Relaxed structures: AgFeOSe

In AgFeOSe, every Se atom was replaced by S or Te. Each began in the structure of AgFeOSe, and the atoms and the lattice relaxed within its symmetry.

AgFeOS (R3m), spin-polarized, unstable to distortion according to a learned potential, relaxed in PBE (VASP):
{"group": "R3m", "cell": {"a": 3.056, "c": 20.017}, "sites": [["Ag", "3a", 0, 0, 0.0088], ["Fe", "3a", 0, 0, 0.4904], ["O", "3a", 0, 0, 0.7721], ["S", "3a", 0, 0, 0.2288]]}
